Crystal record: Lu2Pd2Si (P4/mbm)

This crystal was built from Lu2Pd2Pb (P4/mbm) by replacing Pb by Si.

Method
We optimised the atoms and lattice with plane-wave r2SCAN in VASP, keeping the symmetry. For comparison we relaxed it with PBEsol (VASP) and the machine-learned potential PET-OMat-S.

Computing times, on virtual CPUs of a shared AMD EPYC server
Method | k-points | One run
r2SCAN (VASP) | 4×4×9 | 3.5 min on 4 CPUs
PBEsol (VASP) | 4×4×9 | 3.3 min on 2 CPUs
PET-OMat-S | n/a | under 1 s on 1 CPU
One run is the wall time to compute the 10-atom cell from scratch, at fixed geometry with those k-points, plus any analysis of its bands, orbitals and charges, which differs between methods.

The density of states is a broadened average over interpolated bands, and can be 20% or more from the value at the Fermi level itself.

Structure
data_Lu2Pd2Si
_symmetry_space_group_name_H-M 'P4/mbm'
_symmetry_Int_Tables_number 127
_cell_length_a 7.235
_cell_length_b 7.235
_cell_length_c 3.713
_cell_angle_alpha 90
_cell_angle_beta 90
_cell_angle_gamma 90
loop_
_atom_site_label
_atom_site_fract_x
_atom_site_fract_y
_atom_site_fract_z
Pd1 0.1331 0.3669 0
Lu1 0.3261 0.1739 0.5
Si1 0 0 0

Properties
Formation energy (eV/atom): r2SCAN gives −0.790, PBEsol gives −0.772, PET-OMat-S gives −0.789
Volume per atom (Å³): r2SCAN gives 19.43, PBEsol gives 18.95, PET-OMat-S gives 19.61
Bulk modulus (GPa): PET-OMat-S gives 97
Density of states at E_F (states/eV per atom): r2SCAN gives 0.45, PBEsol gives 0.49

It has no band gap in r2SCAN.

Stability
At 0 K, PET-OMat-S finds no imaginary vibration in a supercell of 20 atoms.